Relaxed structures: Fe5Co3B4

Biaxial strain was applied to Fe5Co3B4 in the (010) plane. Positive strain is tensile. Indices refer to the conventional cell of the ordered crystal (Cm). On the tetragonal axes of the simpler crystal in which Fe and Co aren't told apart, (010) is of the type {001}. The atoms and the rest of the lattice relaxed, so that the only stress is the imposed one.

Fe5Co3B4 (Cm), -0.8% biaxial strain in the (010) plane, spin-polarized, relaxed in LDA (VASP):
{"group": "Cm", "cell": {"a": 6.874, "b": 4.127, "c": 6.934, "beta": 90.21}, "sites": [["B", "4b", 0.0004, 0.2459, 0.5008], ["B", "4b", 0.0005, 0.2457, 0.9991], ["Co", "2a", 0.0842, 0, 0.7498], ["Co", "2a", 0.2484, 0.5, 0.5862], ["Co", "2a", 0.2517, 0, 0.4144], ["Fe", "2a", 0.0859, 0.5, 0.25], ["Fe", "2a", 0.248, 0.5, 0.9142], ["Fe", "2a", 0.2517, 0, 0.0858], ["Fe", "2a", 0.4141, 0.5, 0.2487], ["Fe", "2a", 0.4142, 0, 0.751]]}

Fe5Co3B4 (Cm), -1.6% biaxial strain in the (010) plane, spin-polarized, relaxed in LDA (VASP):
{"group": "Cm", "cell": {"a": 6.819, "b": 4.163, "c": 6.878, "beta": 90.21}, "sites": [["B", "4b", 0.0004, 0.2442, 0.9989], ["B", "4b", 0.0005, 0.245, 0.501], ["Co", "2a", 0.0836, 0, 0.7497], ["Co", "2a", 0.2482, 0.5, 0.5851], ["Co", "2a", 0.2521, 0, 0.4156], ["Fe", "2a", 0.0851, 0.5, 0.25], ["Fe", "2a", 0.2473, 0.5, 0.9149], ["Fe", "2a", 0.2521, 0, 0.0851], ["Fe", "2a", 0.4146, 0.5, 0.249], ["Fe", "2a", 0.4153, 0, 0.7509]]}

Fe5Co3B4 (Cm), -2.4% biaxial strain in the (010) plane, spin-polarized, relaxed in LDA (VASP):
{"group": "Cm", "cell": {"a": 6.763, "b": 4.199, "c": 6.822, "beta": 90.21}, "sites": [["B", "4b", 0.0003, 0.2429, 0.9988], ["B", "4b", 0.0005, 0.2444, 0.501], ["Co", "2a", 0.0829, 0, 0.7496], ["Co", "2a", 0.2481, 0.5, 0.5841], ["Co", "2a", 0.2525, 0, 0.4167], ["Fe", "2a", 0.0845, 0.5, 0.25], ["Fe", "2a", 0.2467, 0.5, 0.9156], ["Fe", "2a", 0.2524, 0, 0.0843], ["Fe", "2a", 0.4151, 0.5, 0.2492], ["Fe", "2a", 0.4162, 0, 0.7508]]}

Fe5Co3B4 (Cm), -2.4% biaxial strain in the (010) plane, other dimensions held, spin-polarized, relaxed in LDA (VASP):
{"group": "Cm", "cell": {"a": 6.763, "b": 4.093, "c": 6.822, "beta": 90.21}, "sites": [["B", "4b", 0.0003, 0.2462, 0.999], ["B", "4b", 0.0004, 0.2469, 0.501], ["Co", "2a", 0.0845, 0, 0.7498], ["Co", "2a", 0.249, 0.5, 0.5864], ["Co", "2a", 0.2514, 0, 0.414], ["Fe", "2a", 0.0866, 0.5, 0.25], ["Fe", "2a", 0.2479, 0.5, 0.9142], ["Fe", "2a", 0.2515, 0, 0.0857], ["Fe", "2a", 0.4135, 0.5, 0.2492], ["Fe", "2a", 0.414, 0, 0.7507]]}
